TaCdSe2 (P-6m2)

This crystal was derived from TaPbSe2 (P-6m2) by replacing Pb by Cd.

We optimised the atoms and lattice with plane-wave PBE in VASP, keeping the symmetry. For comparison we relaxed it with the machine-learned potential SevenNet-0 and r2SCAN (VASP).

Computing times, on virtual CPUs of a shared server
Method | k-points | Work | Runs | Total CPU time
PBE (VASP) | 13×13×4 | 3 cells of 4 atoms, relaxed, some with phonons and elastic constants | 67 | 4.2 h
r2SCAN (VASP) | 13×13×4 | 3 cells of 4 atoms, relaxed, with phonons | 26 | 4.4 h
SevenNet-0 | n/a | 3 cells of 4 atoms, relaxed, some with phonons and elastic constants | 66 | 0.5 min
This crystal was computed as one of a series. A total includes any relaxation, mostly from another method's geometry, and further runs for band edges, spin states, other properties or references, whose cells and meshes can differ.

A machine-learned potential finds that this structure, once disturbed, distorts and gains at least 6 meV per atom. The density of states is a broadened average over interpolated bands, and can be 20% or more from the value at the Fermi level itself. The Fermi velocity is from interpolated bands, which at times puts it 10 to 20% too low.

{"space_group": "P-6m2 (No. 187)", "abc_angstrom": [3.427, 3.427, 9.463], "angles": [90, 90, 120], "sites": [["Se", "2i", 0.6667, 0.3333, 0.322], ["Ta", "1b", 0, 0, 0.5], ["Cd", "1e", 0.6667, 0.3333, 0]]}

Property | PBE | SevenNet-0 | r2SCAN
Formation energy (eV/atom) | −0.583 | −0.626 | n/a
Volume per atom (Å³) | 24.06 | 23.86 | 23.39
Bulk modulus (GPa) | 38 | 55 | n/a
Density of states at E_F (states/eV per atom) | 0.61 | n/a | 0.55
Shear modulus (GPa) | 19 | 22 | n/a
Highest phonon at Γ (cm⁻¹) | 268 | 258 | 274
Mean Fermi velocity (10⁵ m/s) | 4.1 | n/a | 4.5

It has no band gap in PBE, and the states at the Fermi level are mainly Ta d.

At 0 K, PBE finds no imaginary vibration at the zone centre.